Computed properties of Hg3STeSe (P21)

This crystal was derived from Hg3SSe2 (Cmc21) by replacing 50% of the Se by Te in an ordered pattern.

Method
Our DFT code relaxed the cell in r2SCAN, with our DFT code's soft PAW datasets, plane waves to 500 eV, Gaussian smearing of 0.02 eV. A copy was also relaxed with PBEsol (our DFT code) and the machine-learned potential PET-MAD-S 1.6.

Computing times, on virtual CPUs of a shared AMD EPYC server
Method | k-points | One run
r2SCAN (our DFT code) | 4×4×4 | 2.1 min on 2 CPUs
r2SCAN (VASP) | 4×4×4 | not given
PBEsol (our DFT code) | 4×4×4 | 2.8 min on 1 CPU
r2SCAN+rVV10 (our DFT code) | 4×4×4 | 2.9 min on 2 CPUs
CAM-B3LYP (VASP) | 2×2×2 | not given
HSE06 (VASP) | 2×2×2 | not given
PET-MAD-S 1.6 | n/a | 1.1 s on 1 CPU
One run is the wall time to compute the 12-atom cell from scratch, at fixed geometry with those k-points, plus any analysis of its bands, orbitals and charges, which differs between methods.

The formation energy's elemental references include the S8 molecule. A review of the runs doubts the band gap from CAM-B3LYP (VASP), as the run may have ended in a false, metastable or unconverged electronic or spin state.

Structure
data_Hg3STeSe
_symmetry_space_group_name_H-M 'P21'
_symmetry_Int_Tables_number 4
_cell_length_a 7.603
_cell_length_b 7.213
_cell_length_c 7.604
_cell_angle_alpha 90
_cell_angle_beta 119.8
_cell_angle_gamma 90
loop_
_atom_site_label
_atom_site_fract_x
_atom_site_fract_y
_atom_site_fract_z
S1 0.9947 0.1337 0.1571
Te1 0.6738 0.1389 0.5035
Se1 0.3297 0.1356 0.8385
Hg1 0.9892 0.4906 0.1474
Hg2 0.3083 0.0327 0.4895
Hg3 0.6749 0.0089 0.1536

Properties
Property | Method and value
Formation energy (eV/atom) | r2SCAN gives −0.215, PBEsol gives −0.173, PET-MAD-S 1.6 gives −0.221
Volume per atom (Å³) | r2SCAN gives 30.15, PBEsol gives 29.34, PET-MAD-S 1.6 gives 30.25
Bulk modulus (GPa) | PBEsol gives 50, PET-MAD-S 1.6 gives 46
Shear modulus (GPa) | PBEsol gives 14, PET-MAD-S 1.6 gives 13
Debye temperature from elasticity (K) | PBEsol gives 145, PET-MAD-S 1.6 gives 142

It has no band gap in r2SCAN.

Stability
At 0 K, r2SCAN finds no imaginary vibration at the zone centre.